Relaxed structures: Li2GeS3

In Li2GeS3, a fraction x of the S atoms was replaced by Se. Every composition used one cell of 12 atoms with 6 of these sites, and the atoms and the lattice relaxed.

Li2GeS3 (Cc), relaxed in PBE (GPAW):
{"group": "Cc", "cell": {"a": 6.661, "b": 12.01, "c": 6.49, "beta": 105.02}, "sites": [["Ge", "4a", 0.3572, 0.0832, 0.1155], ["Li", "4a", 0.3743, 0.2507, 0.6394], ["Li", "4a", 0.3938, 0.4081, 0.1448], ["S", "4a", 0.0002, 0.2678, 0.5184], ["S", "4a", 0.0172, 0.0811, 0.0314], ["S", "4a", 0.4914, 0.0728, 0.4854]]}
